Computed properties of K2HSCl (P21/m)

K2HSCl was modelled from K2HSBr (P21/m) by replacing Br by Cl.

r2SCAN: meta-GGA DFT (our DFT code), gave the structure
HSE06: hybrid DFT (Quantum ESPRESSO), at the r2SCAN geometry
PBEsol: plane-wave DFT (our DFT code), relaxed for itself
LDA+SOC: plane-wave DFT (GPAW), at the r2SCAN geometry

Computing times, on virtual CPUs of a shared AMD EPYC server
Method | k-points | One run
r2SCAN (our DFT code) | 4×6×3 | 51 s on 1 CPU
PBEsol (our DFT code) | 4×6×3 | 22 s on 1 CPU
LDA+SOC (GPAW) | 4×6×3 | not given
revTPSS (VASP) | 4×6×3 | not given
HSE06 (Quantum ESPRESSO) | 2×3×2 | not given
r2SCANh (our DFT code) | 2×3×2 | 43 s on 1 CPU
HSE06+BSE (VASP) | 4×6×3 | not given
One run is the wall time to compute the 10-atom cell from scratch, at fixed geometry with those k-points, plus any analysis of its bands, orbitals and charges, which differs between methods. The time of a method with +BSE in its name includes its semilocal bands and screening, but not the run whose gap it borrows.

The formation energy's elemental references include the S8 molecule.

The crystal is monoclinic (P21/m). Its primitive cell in POSCAR format:
K2HSCl
1.0
6.4525 0 0.0358
0 4.7132 0
-1.0749 0 8.6985
H S K Cl
2 2 4 2
Direct
0.628 0.75 0.7407
0.372 0.25 0.2593
0.7652 0.75 0.8684
0.2348 0.25 0.1316
0.2233 0.75 0.3834
0.7767 0.25 0.6166
0.2622 0.75 0.8817
0.7378 0.25 0.1183
0.7278 0.75 0.3739
0.2722 0.25 0.6261

At 0 K, r2SCAN finds no imaginary vibration at the zone centre.

Property | Method and value
Band gap (eV) | r2SCAN gives 4.11, HSE06 gives 4.66, PBEsol gives 3.49, LDA+SOC gives 3.18
Formation energy (eV/atom) | r2SCAN gives −1.436, PBEsol gives −1.265
Volume per atom (Å³) | r2SCAN gives 26.47, PBEsol gives 25.72
Mean static permittivity | r2SCAN gives 5.4, PBEsol gives 6.1
Bulk modulus (GPa) | PBEsol gives 16
Harmonic-mean electron mass (m_e) | r2SCAN gives 0.451, PBEsol gives 0.429

In r2SCAN the gap is direct; the valence edge is mainly S p; the conduction edge is mainly K s. Local-orbital LDA in the program SIESTA disagrees on the volume per atom, giving 23.66 Å³. Excitons were added by the Bethe-Salpeter equation (HSE06+BSE, in VASP), on PBEsol bands moved rigidly to the gap of HSE06. In tests, such excitons' binding energies lay up to 35% above those of published calculations. The ions are held still. In a polar crystal their screening weakens the real binding, at times severalfold if it is well under 1 eV. The equation's k-mesh and limited bands can put its refractive index 5% off, or 10% near the absorption edge. HSE06's gap is often 1 to 3 eV too narrow in a wide-gap crystal, and about 1 eV in a thin film, which puts the excitons too low by as much, and an index up to 15% too high. In HSE06+BSE, the lowest direct exciton's binding energy is 1.20 eV, the lowest bright exciton's energy is 3.46 eV and the mean refractive index at 589 nm is 1.81. The binding energy counts from the smallest direct gap, and that exciton is bright.